Crystal record: HfCuIn (P-62m)

HfCuIn was modelled from HfCuZn (P-62m) by replacing Zn by In.

How was it computed?
r2SCAN: meta-GGA DFT (VASP), gave the structure
SevenNet-0: machine-learned potential, relaxed for itself

Computing times, on virtual CPUs of a shared AMD EPYC server
Method | k-points | One run
r2SCAN (VASP) | 5×5×8 | not given
r2SCAN (GPAW) | 5×5×8 | 9 min on 8 CPUs
v2-sregTM (VASP) | 5×5×8 | not given
SevenNet-0 | n/a | under 1 s on 1 CPU
One run is the wall time to compute the 9-atom cell from scratch, at fixed geometry with those k-points, plus any analysis of its bands, orbitals and charges, which differs between methods.

The density of states is a broadened average over interpolated bands, and can be 20% or more from the value at the Fermi level itself.

What does the calculation predict?
Formation energy (eV/atom): r2SCAN gives −0.217, SevenNet-0 gives −0.184
Volume per atom (Å³): r2SCAN gives 17.97, SevenNet-0 gives 18.23
Bulk modulus (GPa): SevenNet-0 gives 114
Density of states at E_F (states/eV per atom): r2SCAN gives 0.30

It has no band gap in r2SCAN.

What is known of its stability?
At 0 K, SevenNet-0 finds a vibration that is very soft or unstable.

Where are the atoms?
The crystal is hexagonal (P-62m). Its primitive cell in POSCAR format:
HfCuIn
1.0
6.806 0 0
-3.403 5.8942 0
0 0 4.0324
Cu In Hf
3 3 3
Direct
0 0 0
0.6667 0.3333 0.5
0.3333 0.6667 0.5
0 0.2558 0.5
0.2558 0 0.5
0.7442 0.7442 0.5
0 0.5802 0
0.5802 0 0
0.4198 0.4198 0